Relaxed structures: PtIn2

In PtIn2, one In atom in 16 was replaced by Al, Zn or Sn. All runs used one cell of 24 atoms, in which the atoms and the lattice relaxed.

Al substituting for In in PtIn2 (Fm-3m), 1 in 16, relaxed in r2SCAN (VASP):
{"group": "F-43m", "cell": {"a": 12.766}, "sites": [["Al", "4a", 0, 0, 0], ["In", "4b", 0, 0, 0.5], ["In", "4c", 0.25, 0.25, 0.25], ["In", "4d", 0.25, 0.25, 0.75], ["In", "24f", 0, 0, 0.2488], ["In", "24g", 0.0013, 0.25, 0.25], ["Pt", "16e", 0.1201, 0.1201, 0.1201], ["Pt", "16e", 0.125, 0.125, 0.625]]}

Al substituting for In in PtIn2 (Fm-3m), 1 in 16, relaxed in PBEsol (VASP):
{"group": "F-43m", "cell": {"a": 12.695}, "sites": [["Al", "4a", 0, 0, 0], ["In", "4b", 0, 0, 0.5], ["In", "4c", 0.25, 0.25, 0.25], ["In", "4d", 0.25, 0.25, 0.75], ["In", "24f", 0, 0, 0.2491], ["In", "24g", 0.0012, 0.25, 0.25], ["Pt", "16e", 0.1203, 0.1203, 0.1203], ["Pt", "16e", 0.125, 0.125, 0.625]]}

Zn substituting for In in PtIn2 (Fm-3m), 1 in 16, relaxed in r2SCAN (VASP):
{"group": "F-43m", "cell": {"a": 12.77}, "sites": [["In", "4b", 0, 0, 0.5], ["In", "4c", 0.25, 0.25, 0.25], ["In", "4d", 0.25, 0.25, 0.75], ["In", "24f", 0, 0, 0.2467], ["In", "24g", 0.0002, 0.25, 0.75], ["Pt", "16e", 0.1237, 0.1237, 0.1237], ["Pt", "16e", 0.1247, 0.1247, 0.6247], ["Zn", "4a", 0, 0, 0]]}

Zn substituting for In in PtIn2 (Fm-3m), 1 in 16, relaxed in PBEsol (VASP):
{"group": "F-43m", "cell": {"a": 12.691}, "sites": [["In", "4b", 0, 0, 0.5], ["In", "4c", 0.25, 0.25, 0.25], ["In", "4d", 0.25, 0.25, 0.75], ["In", "24f", 0, 0, 0.2468], ["In", "24g", 0.0001, 0.25, 0.75], ["Pt", "16e", 0.1236, 0.1236, 0.1236], ["Pt", "16e", 0.1247, 0.1247, 0.6247], ["Zn", "4a", 0, 0, 0]]}

Sn substituting for In in PtIn2 (Fm-3m), 1 in 16, relaxed in r2SCAN (VASP):
{"group": "F-43m", "cell": {"a": 12.825}, "sites": [["In", "4b", 0, 0, 0.5], ["In", "4c", 0.25, 0.25, 0.25], ["In", "4d", 0.25, 0.25, 0.75], ["In", "24f", 0, 0, 0.2516], ["In", "24g", 0.001, 0.25, 0.25], ["Pt", "16e", 0.1235, 0.1235, 0.1235], ["Pt", "16e", 0.1253, 0.1253, 0.6253], ["Sn", "4a", 0, 0, 0]]}

Sn substituting for In in PtIn2 (Fm-3m), 1 in 16, relaxed in PBEsol (VASP):
{"group": "F-43m", "cell": {"a": 12.75}, "sites": [["In", "4b", 0, 0, 0.5], ["In", "4c", 0.25, 0.25, 0.25], ["In", "4d", 0.25, 0.25, 0.75], ["In", "24f", 0, 0, 0.2517], ["In", "24g", 0.0009, 0.25, 0.25], ["Pt", "16e", 0.1236, 0.1236, 0.1236], ["Pt", "16e", 0.1253, 0.1253, 0.6253], ["Sn", "4a", 0, 0, 0]]}
